Computed properties of BeCdSnGeP4 (I-4)

This crystal was derived from BeCdSn2P4 (I-4) by replacing 50% of the Sn by Si in an ordered pattern, then replacing Si by Ge.

We optimised the atoms and lattice with plane-wave HSE06 in VASP, keeping the symmetry. For comparison we relaxed it with r2SCAN (VASP), the machine-learned potential MACE-MPA-0 and PBEsol (Quantum ESPRESSO).

Computing times, on virtual CPUs of a shared Intel Xeon server
Method | k-points | One run
HSE06 (VASP) | 3×3×3 | not given
PBEsol (Quantum ESPRESSO) | 7×7×7 | 5.6 min on 8 CPUs
r2SCAN (VASP) | 7×7×7 | not given
MACE-MPA-0 | n/a | under 1 s on 1 CPU
One run is the wall time to compute the 8-atom cell from scratch, at fixed geometry with those k-points, plus any analysis of its bands, orbitals and charges, which differs between methods. Semilocal runs correct the energies, forces and stresses of HSE06 (VASP) for a coarse k-mesh, and a single run's time leaves them out.

The formation energy's elemental references include orthorhombic P. The HSE06 k-mesh is coarse, which can put its gap about 0.05 eV off.

Property | HSE06 | r2SCAN | MACE-MPA-0 | PBEsol
Band gap (eV) | 1.44 | 0.96 | n/a | 0.60
Formation energy (eV/atom) | −0.169 | −0.182 | −0.142 | −0.123
Volume per atom (Å³) | 21.16 | 21.27 | 21.74 | 20.87
Bulk modulus (GPa) | n/a | n/a | 63 | n/a
Harmonic-mean electron mass (m_e) | n/a | 0.263 | n/a | n/a
Harmonic-mean hole mass (m_e) | n/a | 0.22 | n/a | n/a

In HSE06 the gap is indirect; the valence edge is mainly P p.

At 0 K, MACE-MPA-0 finds no imaginary vibration in a supercell of 64 atoms.

data_BeCdSnGeP4
_symmetry_space_group_name_H-M 'I-4'
_symmetry_Int_Tables_number 82
_cell_length_a 5.502
_cell_length_b 5.502
_cell_length_c 11.184
_cell_angle_alpha 90
_cell_angle_beta 90
_cell_angle_gamma 90
loop_
_atom_site_label
_atom_site_fract_x
_atom_site_fract_y
_atom_site_fract_z
Be1 0 0 0
P1 0.2379 0.2421 0.1087
Cd1 0.5 0 0.25
Ge1 0 0 0.5
Sn1 0 0.5 0.25

Be has 4 P at 2.23 Å; Cd has 4 P at 2.52 Å; Sn has 4 P at 2.49 Å.